Magnetic moments of BaFe2Al2O7 (C2/c)

The starting structure is that of SrAl4O7 (C2/c), with the Al on one of its sites replaced by Fe, and Sr replaced by Ba.

VASP relaxed the atoms and the lattice in PBE+U, with PBE PAW potentials (O, Al, Fe_pv, Ba_sv_GW), a 520 eV cutoff, Gaussian smearing of 0.05 eV, U = 5.3 eV on Fe d and 3×3×4 k-points along the computed cell's own vectors. r2SCAN was run once at that geometry, with no U, from the same starting spins. The spins are collinear and spin–orbit coupling is left out, so no moment has an orbital part. An atom's moment is the part within a sphere round it, so the atoms' moments needn't add up to the cell's. In a test, such moments on V to Ni lay typically 0.2 to 0.4 μB from measured ordered moments. In a test, a search of spin orders like the one below ended with antiparallel spins for three in four known antiferromagnets, and with parallel ones for seven in eight ferromagnets.

Computing times, on virtual CPUs of a shared Intel Xeon server
Method | k-points | Work | Runs | Total CPU time
PBE+U (VASP) | 3×3×4 | 1 cell of 24 atoms, relaxed | 7 | 3.5 h
r2SCAN (VASP) | 3×3×4 | 1 cell of 24 atoms, fixed geometry | 1 | 61 min
A total includes any relaxation, mostly from another method's geometry, and further runs for band edges, spin states, other properties or references, whose cells and meshes can differ.

The PBE+U formation energy is against the pure elements, each relaxed by the same method but with no U on Fe. It includes the fitted corrections of Wang et al. (2021) that the Materials Project uses: −0.687 eV for each O and −2.256 eV for each Fe. In a test on known compounds, such values lay typically 0.05 eV per atom from measured enthalpies, and over 0.18 in one case of ten. It doesn't show whether the crystal is stable against other compounds.

Net spin moment of the 24-atom cell: PBE+U gives 0.00 μB, r2SCAN gives 0.00 μB
Formation energy: PBE+U gives −2.704 eV/atom
Volume: PBE+U gives 15.15 Å³ per atom

In PBE+U the state given has antiparallel spins that cancel, and a gap at the computed k-points. Its spins started with sizes of 5 μB on Fe. The crystal was first relaxed from a start with parallel spins, and two other patterns of signs were then tried at that geometry. The lower lay 146 meV per atom of Fe below the first state, so it was relaxed in its turn and is the one given. The first had parallel spins, with a net moment of 20.00 μB for this cell. An order that wasn't tried may lie lower. The relaxation kept the symmetry of the atoms and their starting spins. Any distortions of under 0.02 Å were then averaged out.

The crystal is monoclinic (C2/c). Its 24-atom cell in extended XYZ format, in Å:
24
Lattice="6.8662 -4.7469 0.0923 6.8662 4.7469 0.0923 -1.5494 0 5.5569" pbc="T T T"
O 2.97 -0.471 5.112
O 8.438 -0.471 3.408
O 9.213 0.471 0.629
O 3.745 0.471 2.334
O 4.652 -2.213 1.848
O 8.306 -2.213 1.115
O 7.531 2.213 3.893
O 3.877 2.213 4.627
O 10.611 0.329 5.43
O 0.797 0.329 3.09
O 5.704 -0.164 4.26
O 6.479 0.164 1.482
O 11.386 -0.329 2.651
O 1.572 -0.329 0.312
Al 4.884 -0.55 1.347
Al 8.074 -0.55 1.616
Al 7.299 0.55 4.395
Al 4.109 0.55 4.125
Fe 11.028 0.876 1.253
Fe 1.93 0.876 1.711
Fe 1.155 -0.876 4.489
Fe 10.253 -0.876 4.031
Ba 6.479 2.91 1.482
Ba 5.704 -2.91 4.26

Spin moments in μB, in the same order of atoms:
PBE+U: −0.08 −0.08 0.08 0.08 0.14 0.14 −0.14 −0.14 0.00 0.00 0.00 0.00 0.00 0.00 0.01 0.01 −0.01 −0.01 4.18 4.18 −4.18 −4.18 0.00 0.00
r2SCAN: −0.10 −0.10 0.10 0.10 0.18 0.18 −0.18 −0.18 0.00 0.00 0.00 0.00 0.00 0.00 0.01 0.01 −0.01 −0.01 3.94 3.94 −3.94 −3.94 0.00 0.00